Relaxed structures: BiSBr

Biaxial strain was applied to BiSBr in the (010) plane. Positive strain is tensile. The atoms and the rest of the lattice relaxed, so that the only stress is the imposed one.

BiSBr (Pnma), +1.2% biaxial strain in the (010) plane, relaxed in r2SCAN+D3(BJ) (VASP):
{"group": "Pnma", "cell": {"a": 8.334, "b": 4.037, "c": 9.974}, "sites": [["Bi", "4c", 0.1306, 0.75, 0.1327], ["Br", "4c", 0.0146, 0.75, 0.6763], ["S", "4c", 0.1656, 0.25, 0.951]]}

BiSBr (Pnma), +1.2% biaxial strain in the (010) plane, relaxed in rev-vdW-DF2 (VASP):
{"group": "Pnma", "cell": {"a": 8.312, "b": 4.043, "c": 9.939}, "sites": [["Bi", "4c", 0.1352, 0.75, 0.1327], ["Br", "4c", 0.0146, 0.75, 0.6737], ["S", "4c", 0.167, 0.25, 0.9482]]}

BiSBr (Pnma), +2.4% biaxial strain in the (010) plane, relaxed in r2SCAN+D3(BJ) (VASP):
{"group": "Pnma", "cell": {"a": 8.433, "b": 4.02, "c": 10.093}, "sites": [["Bi", "4c", 0.126, 0.75, 0.1331], ["Br", "4c", 0.018, 0.75, 0.6779], ["S", "4c", 0.1653, 0.25, 0.953]]}

BiSBr (Pnma), +2.4% biaxial strain in the (010) plane, relaxed in rev-vdW-DF2 (VASP):
{"group": "Pnma", "cell": {"a": 8.41, "b": 4.022, "c": 10.057}, "sites": [["Bi", "4c", 0.1306, 0.75, 0.1333], ["Br", "4c", 0.0181, 0.75, 0.6751], ["S", "4c", 0.1667, 0.25, 0.9502]]}

BiSBr (Pnma), +3.6% biaxial strain in the (010) plane, relaxed in r2SCAN+D3(BJ) (VASP):
{"group": "Pnma", "cell": {"a": 8.532, "b": 4.006, "c": 10.211}, "sites": [["Bi", "4c", 0.1215, 0.75, 0.1335], ["Br", "4c", 0.0215, 0.75, 0.6799], ["S", "4c", 0.1648, 0.25, 0.955]]}

BiSBr (Pnma), +3.6% biaxial strain in the (010) plane, relaxed in rev-vdW-DF2 (VASP):
{"group": "Pnma", "cell": {"a": 8.509, "b": 4.007, "c": 10.174}, "sites": [["Bi", "4c", 0.1259, 0.75, 0.1337], ["Br", "4c", 0.0216, 0.75, 0.6769], ["S", "4c", 0.1663, 0.25, 0.9523]]}

BiSBr (Pnma), +3.6% biaxial strain in the (010) plane, other dimensions held, relaxed in r2SCAN+D3(BJ) (VASP):
{"group": "Pnma", "cell": {"a": 8.532, "b": 4.06, "c": 10.211}, "sites": [["Bi", "4c", 0.1203, 0.75, 0.1332], ["Br", "4c", 0.0203, 0.75, 0.6816], ["S", "4c", 0.1648, 0.25, 0.9563]]}

BiSBr (Pnma), +3.6% biaxial strain in the (010) plane, other dimensions held, relaxed in rev-vdW-DF2 (VASP):
{"group": "Pnma", "cell": {"a": 8.509, "b": 4.069, "c": 10.174}, "sites": [["Bi", "4c", 0.1246, 0.75, 0.1333], ["Br", "4c", 0.0199, 0.75, 0.6789], ["S", "4c", 0.1663, 0.25, 0.9537]]}
